Relaxed structures: LaVO4

In LaVO4, one V atom in 6 was replaced by Na or Fe. All runs used one cell of 36 atoms, in which the atoms and the lattice relaxed.

Na substituting for V in LaVO4 (I41/amd), 1 in 6, spin-polarized, relaxed in PBEsol:
36
Lattice="-7.4712 -0.1032 0.1656 -0.1032 -7.4712 0.1656 3.5673 3.5673 9.6505" pbc="T T T"
V -3.818 -3.828 0.19
O -4.928 -0.118 0.579
O -2.287 -0.198 0.682
O -2.513 -3.86 1.285
O -5.138 -3.808 1.287
La -0.062 -3.899 1.651
V -3.654 -0.175 1.709
O 0.069 -6.029 1.872
O 0.597 -1.087 2.704
O -3.782 -1.479 2.82
O -3.692 -6.309 2.964
Na -1.237 1.09 3.265
La -3.857 -3.865 3.43
O 0.94 -0.744 3.825
O -1.412 -4.029 3.896
O 1.229 -3.836 3.875
O -1.59 -0.319 4.823
V -0.075 -3.964 4.986
La -3.719 -0.188 5.044
O -3.862 -5.208 5.575
O -3.913 -2.583 5.573
O -0.052 -5.331 6.013
O -0.132 -2.69 6.116
La -0.303 -0.283 6.609
V -3.894 -3.903 6.67
O 2.177 0.022 6.88
O -2.65 -0.058 7.312
O 2.258 -3.851 7.605
O -2.546 -3.907 7.729
La -0.13 -4.024 8.256
V -4.064 -0.09 8.256
O -0.199 1.059 8.741
O -0.247 -1.608 8.782
O -4.096 -1.504 9.199
O -4.073 1.141 9.466
La -3.871 -3.851 9.902

Na substituting for V in LaVO4 (I41/amd), 1 in 6, spin-polarized, relaxed in r2SCAN:
36
Lattice="-7.5107 -0.1263 0.1624 -0.1263 -7.5107 0.1624 3.6027 3.6027 9.7351" pbc="T T T"
V -3.855 -3.863 0.184
O -4.945 -0.126 0.596
O -2.301 -0.219 0.706
O -2.551 -3.891 1.281
O -5.178 -3.838 1.278
La -0.083 -3.929 1.656
V -3.671 -0.183 1.725
O 0.033 -6.066 1.886
O 0.627 -1.116 2.738
O -3.814 -1.486 2.835
O -3.723 -6.351 2.972
Na -1.253 1.109 3.292
La -3.892 -3.889 3.454
O 0.972 -0.771 3.846
O -1.43 -4.058 3.936
O 1.216 -3.841 3.911
O -1.589 -0.303 4.86
V -0.088 -3.984 5.021
La -3.726 -0.187 5.089
O -3.891 -5.23 5.627
O -3.943 -2.603 5.63
O -0.051 -5.354 6.04
O -0.144 -2.71 6.15
V -3.919 -3.926 6.724
La -0.303 -0.282 6.657
O 2.196 0.041 6.954
O -2.664 -0.063 7.383
O 2.27 -3.855 7.658
O -2.567 -3.934 7.777
La -0.133 -4.045 8.322
V -4.08 -0.098 8.322
O -0.197 1.062 8.823
O -0.245 -1.612 8.866
O -4.116 -1.514 9.26
O -4.093 1.136 9.527
La -3.897 -3.876 9.986

Na substituting for V in LaVO4 (I41/amd), 1 in 6, spin-polarized, relaxed in r2SCAN+rVV10:
36
Lattice="-7.4691 -0.1492 0.1655 -0.1492 -7.4691 0.1655 3.5895 3.5895 9.7119" pbc="T T T"
V -3.852 -3.857 0.185
O -4.91 -0.142 0.589
O -2.267 -0.237 0.717
O -2.55 -3.885 1.283
O -5.176 -3.821 1.275
La -0.103 -3.89 1.661
V -3.645 -0.195 1.723
O 0.035 -6.026 1.901
O 0.61 -1.117 2.735
O -3.803 -1.494 2.834
O -3.727 -6.321 2.971
Na -1.239 1.092 3.285
La -3.888 -3.877 3.45
O 0.97 -0.757 3.835
O -1.444 -4.038 3.93
O 1.198 -3.813 3.901
O -1.589 -0.331 4.834
V -0.101 -3.971 5.012
La -3.726 -0.192 5.074
O -3.88 -5.215 5.618
O -3.944 -2.589 5.626
O -0.059 -5.349 6.018
O -0.154 -2.705 6.147
La -0.308 -0.295 6.637
V -3.908 -3.913 6.716
O 2.168 0.056 6.937
O -2.653 -0.069 7.366
O 2.243 -3.827 7.648
O -2.555 -3.92 7.764
La -0.136 -4.039 8.306
V -4.067 -0.108 8.306
O -0.256 -1.621 8.849
O -0.199 1.051 8.799
O -4.106 -1.522 9.247
O 3.387 1.274 9.345
La -3.881 -3.867 9.976

Fe substituting for V in LaVO4 (I41/amd), 1 in 6, spin-polarized, relaxed in HSE06:
{"group": "I-4m2", "cell": {"a": 7.455, "c": 19.562}, "sites": [["Fe", "2d", 0, 0.5, 0.75], ["La", "2b", 0, 0, 0.5], ["La", "2c", 0, 0.5, 0.25], ["La", "4e", 0, 0, 0.1669], ["La", "4f", 0, 0.5, 0.5831], ["O", "8i", 0, 0.1752, 0.6112], ["O", "8i", 0, 0.1752, 0.9445], ["O", "8i", 0, 0.1755, 0.2777], ["O", "8i", 0, 0.3238, 0.1389], ["O", "8i", 0, 0.324, 0.4714], ["O", "8i", 0, 0.3313, 0.808], ["V", "2a", 0, 0, 0], ["V", "4e", 0, 0, 0.3334], ["V", "4f", 0, 0.5, 0.0837]]}

Fe substituting for V in LaVO4 (I41/amd), 1 in 6, spin-polarized, relaxed in PBEsol:
{"group": "I-4m2", "cell": {"a": 7.419, "c": 19.488}, "sites": [["Fe", "2d", 0, 0.5, 0.75], ["La", "2b", 0, 0, 0.5], ["La", "2c", 0, 0.5, 0.25], ["La", "4e", 0, 0, 0.1669], ["La", "4f", 0, 0.5, 0.5832], ["O", "8i", 0, 0.177, 0.9437], ["O", "8i", 0, 0.177, 0.6106], ["O", "8i", 0, 0.1773, 0.277], ["O", "8i", 0, 0.322, 0.1396], ["O", "8i", 0, 0.3222, 0.4722], ["O", "8i", 0, 0.3291, 0.8084], ["V", "2a", 0, 0, 0], ["V", "4e", 0, 0, 0.3334], ["V", "4f", 0, 0.5, 0.0836]]}

Fe substituting for V in LaVO4 (I41/amd), 1 in 6, spin-polarized, relaxed in r2SCAN:
{"group": "I-4m2", "cell": {"a": 7.455, "c": 19.658}, "sites": [["Fe", "2d", 0, 0.5, 0.75], ["La", "2b", 0, 0, 0.5], ["La", "2c", 0, 0.5, 0.25], ["La", "4e", 0, 0, 0.1669], ["La", "4f", 0, 0.5, 0.5831], ["O", "8i", 0, 0.1764, 0.9444], ["O", "8i", 0, 0.1765, 0.6112], ["O", "8i", 0, 0.1767, 0.2776], ["O", "8i", 0, 0.3225, 0.139], ["O", "8i", 0, 0.3228, 0.4715], ["O", "8i", 0, 0.3297, 0.8079], ["V", "2a", 0, 0, 0], ["V", "4e", 0, 0, 0.3334], ["V", "4f", 0, 0.5, 0.0836]]}

Fe substituting for V in LaVO4 (I41/amd), 1 in 6, spin-polarized, relaxed in r2SCAN+rVV10:
{"group": "I-4m2", "cell": {"a": 7.421, "c": 19.635}, "sites": [["Fe", "2d", 0, 0.5, 0.75], ["La", "2b", 0, 0, 0.5], ["La", "2c", 0, 0.5, 0.25], ["La", "4e", 0, 0, 0.1669], ["La", "4f", 0, 0.5, 0.5831], ["O", "8i", 0, 0.1771, 0.9444], ["O", "8i", 0, 0.1771, 0.6111], ["O", "8i", 0, 0.1774, 0.2776], ["O", "8i", 0, 0.3219, 0.139], ["O", "8i", 0, 0.3221, 0.4715], ["O", "8i", 0, 0.3289, 0.8079], ["V", "2a", 0, 0, 0], ["V", "4e", 0, 0, 0.3334], ["V", "4f", 0, 0.5, 0.0836]]}
